Relaxed structures: TiTa2Ru3

In TiTa2Ru3, every Ta atom was replaced by Al or Nb. Each began in the structure of TiTa2Ru3, and the atoms and the lattice relaxed within its symmetry.

TiTa2Ru3 (P4/mmm), relaxed in r2SCAN+SOC (our DFT code):
{"group": "P4/mmm", "cell": {"a": 3.067, "c": 9.728}, "sites": [["Ru", "1b", 0, 0, 0.5], ["Ru", "2g", 0, 0, 0.1579], ["Ta", "2h", 0.5, 0.5, 0.3276], ["Ti", "1c", 0.5, 0.5, 0]]}

TiTa2Ru3 (P4/mmm), relaxed in PBE (CP2K):
{"group": "P4/mmm", "cell": {"a": 3.077, "c": 9.793}, "sites": [["Ru", "1b", 0, 0, 0.5], ["Ru", "2g", 0, 0, 0.1582], ["Ta", "2h", 0.5, 0.5, 0.3274], ["Ti", "1c", 0.5, 0.5, 0]]}

TiAl2Ru3 (P4/mmm), relaxed in r2SCAN+SOC (our DFT code):
{"group": "P4/mmm", "cell": {"a": 3.026, "c": 8.957}, "sites": [["Al", "2h", 0.5, 0.5, 0.337], ["Ru", "1b", 0, 0, 0.5], ["Ru", "2g", 0, 0, 0.1688], ["Ti", "1c", 0.5, 0.5, 0]]}

TiAl2Ru3 (P4/mmm), relaxed in PBE (CP2K):
{"group": "P4/mmm", "cell": {"a": 3.045, "c": 9.005}, "sites": [["Al", "2h", 0.5, 0.5, 0.3366], ["Ru", "1b", 0, 0, 0.5], ["Ru", "2g", 0, 0, 0.1689], ["Ti", "1c", 0.5, 0.5, 0]]}

TiNb2Ru3 (P4/mmm), relaxed in r2SCAN+SOC (our DFT code):
{"group": "P4/mmm", "cell": {"a": 3.07, "c": 9.735}, "sites": [["Nb", "2h", 0.5, 0.5, 0.328], ["Ru", "1b", 0, 0, 0.5], ["Ru", "2g", 0, 0, 0.1552], ["Ti", "1c", 0.5, 0.5, 0]]}

TiNb2Ru3 (P4/mmm), relaxed in PBE (CP2K):
{"group": "P4/mmm", "cell": {"a": 3.078, "c": 9.816}, "sites": [["Nb", "2h", 0.5, 0.5, 0.3278], ["Ru", "1b", 0, 0, 0.5], ["Ru", "2g", 0, 0, 0.155], ["Ti", "1c", 0.5, 0.5, 0]]}
